Tetragonal La4Pb3SiO4 from first principles

La4Pb3SiO4 was modelled from LaSnO (P4/nmm) by replacing 75% of the Sn by Pb in an ordered pattern, then replacing Sn by Si.

The geometry is from PBEsol (420 eV cutoff) under symmetry constraints. Values from the hybrid HSE12s+SOC and the machine-learned potential MACE-MPA-0 follow a separate relaxation.

Computing times, on virtual CPUs of a shared AMD EPYC server
Method | k-points | One run
PBEsol | 6×6×6 | 60 s on 1 CPU
r2SCAN | 6×6×6 | 79 s on 1 CPU
HSE12s+SOC | 6×6×6 | 7.1 min on 16 CPUs
MACE-MPA-0 | n/a | under 1 s on 1 CPU
One run is the wall time to compute the 12-atom cell from scratch, at fixed geometry with those k-points, plus any analysis of its bands, orbitals and charges, which differs between methods.

A machine-learned potential finds that this structure, once disturbed, distorts and gains at least 10 meV per atom. PBEsol: This metal's shear constants change too much with the k-mesh or smearing to give. HSE12s+SOC tends to make a metal's bands too wide and its moments too large, so a GGA is often nearer to measurement. HSE12s is a refit of the screened hybrid HSE06, with more exact exchange of half the range. The density of states is a broadened average over interpolated bands, and can be 20% or more from the value at the Fermi level itself.

data_La4Pb3SiO4
_symmetry_space_group_name_H-M 'I4mm'
_symmetry_Int_Tables_number 107
_cell_length_a 5.73
_cell_length_b 5.73
_cell_length_c 16.55
_cell_angle_alpha 90
_cell_angle_beta 90
_cell_angle_gamma 90
loop_
_atom_site_label
_atom_site_fract_x
_atom_site_fract_y
_atom_site_fract_z
O1 0.2499 0.2499 0.2501
Pb1 0 0.5 0.0366
Pb2 0 0 0.4576
Si1 0 0 0.9676
La1 0 0.5 0.3226
La2 0 0 0.6787
La3 0 0 0.1773

Formation energy (eV/atom): PBEsol gives −2.102, MACE-MPA-0 gives −2.147
Volume per atom (Å³): PBEsol gives 22.64, HSE12s+SOC gives 23.20, MACE-MPA-0 gives 23.11
Bulk modulus (GPa): PBEsol gives 65
Density of states within 0.4 eV of E_F (states/eV per atom): PBEsol gives 0.33, HSE12s+SOC gives 0.23

It has no band gap in PBEsol. It has none in HSE12s+SOC either. With 8×8×8 k-points in place of 6×6×6, PBEsol gives a density of states within 0.4 eV of E_F of 0.29 states/eV per atom.

At 0 K, MACE-MPA-0 finds a vibration that is very soft or unstable.